Relaxed structures: Pb5STe4

In Pb5STe4, every Pb atom was replaced by Zn or Ge. Each began in the structure of Pb5STe4, and the atoms and the lattice relaxed within its symmetry.

Pb5STe4 (R-3m), relaxed in AM05 (Quantum ESPRESSO):
{"group": "R-3m", "cell": {"a": 4.493, "c": 55.003}, "sites": [["Pb", "3a", 0, 0, 0], ["Pb", "6c", 0, 0, 0.1946], ["Pb", "6c", 0, 0, 0.4026], ["S", "3b", 0, 0, 0.5], ["Te", "6c", 0, 0, 0.1038], ["Te", "6c", 0, 0, 0.2988]]}

Zn5STe4 (R-3m), unstable to distortion according to a learned potential, relaxed in PBEsol (VASP):
{"group": "R-3m", "cell": {"a": 3.879, "c": 48.936}, "sites": [["S", "3b", 0, 0, 0.5], ["Te", "6c", 0, 0, 0.1036], ["Te", "6c", 0, 0, 0.2987], ["Zn", "3a", 0, 0, 0], ["Zn", "6c", 0, 0, 0.1938], ["Zn", "6c", 0, 0, 0.4031]]}

Zn5STe4 (R-3m), unstable to distortion according to a learned potential, relaxed in MS2 (VASP):
{"group": "R-3m", "cell": {"a": 3.873, "c": 49.001}, "sites": [["S", "3b", 0, 0, 0.5], ["Te", "6c", 0, 0, 0.1034], ["Te", "6c", 0, 0, 0.2987], ["Zn", "3a", 0, 0, 0], ["Zn", "6c", 0, 0, 0.1945], ["Zn", "6c", 0, 0, 0.4031]]}

Ge5STe4 (R-3m), unstable to distortion according to a learned potential, relaxed in AM05 (Quantum ESPRESSO):
{"group": "R-3m", "cell": {"a": 4.104, "c": 49.988}, "sites": [["Ge", "3a", 0, 0, 0], ["Ge", "6c", 0, 0, 0.1941], ["Ge", "6c", 0, 0, 0.4029], ["S", "3b", 0, 0, 0.5], ["Te", "6c", 0, 0, 0.1043], ["Te", "6c", 0, 0, 0.2986]]}

Ge5STe4 (R-3m), unstable to distortion according to a learned potential, relaxed in MS2 (VASP):
{"group": "R-3m", "cell": {"a": 4.095, "c": 49.897}, "sites": [["Ge", "3a", 0, 0, 0], ["Ge", "6c", 0, 0, 0.195], ["Ge", "6c", 0, 0, 0.4027], ["S", "3b", 0, 0, 0.5], ["Te", "6c", 0, 0, 0.1039], ["Te", "6c", 0, 0, 0.2987]]}
